Relaxed structures: Mg2PdAg

In strained Mg2PdAg, one Ag atom in 8 was replaced by Cd, Au or Hg. All runs used one cell of 32 atoms, in which the atoms and the lattice normal to the strained plane relaxed.

Mg2PdAg (Cmmm), under +1.2% of biaxial strain in the (110) plane, relaxed in PBE:
{"group": "Cmmm", "cell": {"a": 4.539, "b": 4.627, "c": 6.722}, "sites": [["Ag", "2a", 0, 0, 0], ["Mg", "4l", 0, 0.5, 0.2674], ["Pd", "2d", 0, 0, 0.5]]}

Cd substituting for Ag in Mg2PdAg (Cmmm), under +1.2% of biaxial strain in the (110) plane, 1 in 8, relaxed in PBE:
{"group": "Immm", "cell": {"a": 9.112, "b": 9.255, "c": 13.444}, "sites": [["Ag", "2b", 0, 0.5, 0.5], ["Ag", "2c", 0, 0, 0.5], ["Ag", "2d", 0, 0.5, 0], ["Ag", "8n", 0.2497, 0.2496, 0], ["Cd", "2a", 0, 0, 0], ["Mg", "8l", 0, 0.2489, 0.3664], ["Mg", "8l", 0, 0.254, 0.1358], ["Mg", "8m", 0.2458, 0.5, 0.364], ["Mg", "8m", 0.2488, 0, 0.3665], ["Pd", "4i", 0, 0, 0.2479], ["Pd", "4j", 0, 0.5, 0.2495], ["Pd", "8k", 0.25, 0.25, 0.25]]}

Au substituting for Ag in Mg2PdAg (Cmmm), under +1.2% of biaxial strain in the (110) plane, 1 in 8, relaxed in PBE:
{"group": "Immm", "cell": {"a": 9.063, "b": 9.255, "c": 13.444}, "sites": [["Ag", "2b", 0, 0.5, 0.5], ["Ag", "2c", 0, 0, 0.5], ["Ag", "2d", 0, 0.5, 0], ["Ag", "8n", 0.2477, 0.2474, 0.5], ["Au", "2a", 0, 0, 0], ["Mg", "8l", 0, 0.2476, 0.1324], ["Mg", "8l", 0, 0.2508, 0.3658], ["Mg", "8m", 0.2476, 0, 0.1323], ["Mg", "8m", 0.2491, 0.5, 0.1342], ["Pd", "4i", 0, 0, 0.252], ["Pd", "4j", 0, 0.5, 0.2504], ["Pd", "8k", 0.25, 0.25, 0.25]]}

Hg substituting for Ag in Mg2PdAg (Cmmm), under +1.2% of biaxial strain in the (110) plane, 1 in 8, relaxed in PBE:
{"group": "Immm", "cell": {"a": 9.108, "b": 9.255, "c": 13.444}, "sites": [["Ag", "2b", 0, 0.5, 0.5], ["Ag", "2c", 0, 0, 0.5], ["Ag", "2d", 0, 0.5, 0], ["Ag", "8n", 0.2474, 0.247, 0.5], ["Hg", "2a", 0, 0, 0], ["Mg", "8l", 0, 0.2499, 0.366], ["Mg", "8l", 0, 0.2523, 0.1349], ["Mg", "8m", 0.2477, 0.5, 0.3649], ["Mg", "8m", 0.2498, 0, 0.3661], ["Pd", "4i", 0, 0, 0.2508], ["Pd", "4j", 0, 0.5, 0.2499], ["Pd", "8k", 0.25, 0.25, 0.25]]}
